Crystal record: SnW2S8 (P-3m1)

SnW2S8 was derived from HfW2O8 (P-3m1) by replacing O by S, then replacing Hf by Sn.

The geometry is from r2SCAN+D3(BJ) (VASP, 450 eV cutoff) under symmetry constraints. Values from rev-vdW-DF2 (VASP) follow a separate relaxation.

Computing times, on virtual CPUs of a shared Intel Xeon server
Method | k-points | One run
r2SCAN+D3(BJ) (VASP) | 5×5×5 | not given
r2SCAN+D3(BJ) (GPAW) | 5×5×5 | 5.4 min on 8 CPUs
rev-vdW-DF2 (VASP) | 5×5×5 | not given
MS0 (VASP) | 5×5×5 | not given
HSE06+D3(BJ) (VASP) | 3×3×3 | not given
One run is the wall time to compute the 11-atom cell from scratch, at fixed geometry with those k-points, plus any analysis of its bands, orbitals and charges, which differs between methods.

A machine-learned potential finds that this structure, once disturbed, distorts and gains at least 156 meV per atom. The formation energy's elemental references include the S8 molecule. The density of states is a broadened average over interpolated bands, and can be 20% or more from the value at the Fermi level itself.

Trigonal, P-3m1 (No. 164), with a = 7.107 Å, c = 6.538 Å
S 2d (2/3, 1/3, 0.354), 6i (0.1559, 0.3119, 0.264)
Sn 1a (0, 0, 0)
W 2d (1/3, 2/3, 0.322)

Method | Formation energy (eV/atom) | Volume per atom (Å³) | Density of states within 0.4 eV of E_F (states/eV per atom)
r2SCAN+D3(BJ) | −0.233 | 25.99 | 0.40
rev-vdW-DF2 | −0.202 | 26.37 | 0.56

It has no band gap in r2SCAN+D3(BJ), and the states at the Fermi level are mainly S p.